Monoclinic TiTaRe2Mo2 from first principles

This crystal was built from TiTaCr4 (F-43m) by replacing Cr by Re, then making a 2 + 2 superlattice of Re and Mo (110) planes.

Method
The geometry is from r2SCAN (VASP, 450 eV cutoff) under symmetry constraints. Values from the machine-learned potential PET-OMAD-S follow a separate relaxation.

Computing times, on virtual CPUs of a shared Intel Xeon server
Method | k-points | One run
r2SCAN (VASP) | 6×6×4 | not given
r2SCAN (GPAW) | 6×6×4 | 9.6 min on 8 CPUs
TM (VASP) | 6×6×4 | not given
PET-OMAD-S | n/a | under 1 s on 1 CPU
One run is the wall time to compute the 12-atom cell from scratch, at fixed geometry with those k-points, plus any analysis of its bands, orbitals and charges, which differs between methods.

The density of states is a broadened average over interpolated bands, and can be 20% or more from the value at the Fermi level itself.

Structure
The crystal is monoclinic (Pm). Its primitive cell in fractional coordinates:
a, b, c = 5.193, 5.202, 7.35 Å; α, β, γ = 90.03°, 90°, 90°
Ti 0 0.9984 0.0034
Ti 0.5 0.5029 0.4956
Mo 0.75 0.0019 0.625
Mo 0 0.2509 0.3761
Mo 0.25 0.0019 0.625
Mo 0.5 0.2495 0.8759
Re 0.2499 0.4978 0.125
Re 0.5 0.7491 0.8747
Re 0.7501 0.4978 0.125
Re 0 0.7504 0.3729
Ta 0.5 0.9943 0.2465
Ta 0 0.5051 0.7548

Stability
At 0 K, PET-OMAD-S finds no imaginary vibration in a supercell of 48 atoms.

Properties
Method | Formation energy (eV/atom) | Volume per atom (Å³) | Bulk modulus (GPa) | Density of states within 0.4 eV of E_F (states/eV per atom)
r2SCAN | −0.090 | 16.55 | n/a | 1.00
PET-OMAD-S | −0.091 | 16.22 | 240 | n/a

It has no band gap in r2SCAN, and the states at the Fermi level are mainly Re d, Mo d and Ti d.